Relaxed structures: YB2C2

In YB2C2, a fraction x of the Y atoms was replaced by Lu. Every composition used one cell of 10 atoms with 2 of these sites, and the atoms and the lattice relaxed.

YB2C2 (P4/mbm), relaxed in TPSS (VASP):
{"group": "P4/mbm", "cell": {"a": 5.347, "c": 3.556}, "sites": [["B", "4h", 0.1369, 0.6369, 0.5], ["C", "4h", 0.1619, 0.3381, 0.5], ["Y", "2a", 0, 0, 0]]}

YLuB4C4 (P4/m), relaxed in PBEsol (our DFT code):
{"group": "P4/m", "cell": {"a": 5.314, "c": 3.443}, "sites": [["B", "4k", 0.1367, 0.6352, 0.5], ["C", "4k", 0.1633, 0.3382, 0.5], ["Lu", "1c", 0.5, 0.5, 0], ["Y", "1a", 0, 0, 0]]}

YLuB4C4 (P4/m), relaxed in LDA (GPAW):
{"group": "P4/m", "cell": {"a": 5.277, "c": 3.399}, "sites": [["B", "4k", 0.1365, 0.635, 0.5], ["C", "4k", 0.1634, 0.338, 0.5], ["Lu", "1c", 0.5, 0.5, 0], ["Y", "1a", 0, 0, 0]]}

YLuB4C4 (P4/m), relaxed in TPSS (VASP):
{"group": "P4/m", "cell": {"a": 5.315, "c": 3.438}, "sites": [["B", "4k", 0.1371, 0.6354, 0.5], ["C", "4k", 0.1631, 0.3384, 0.5], ["Lu", "1c", 0.5, 0.5, 0], ["Y", "1a", 0, 0, 0]]}
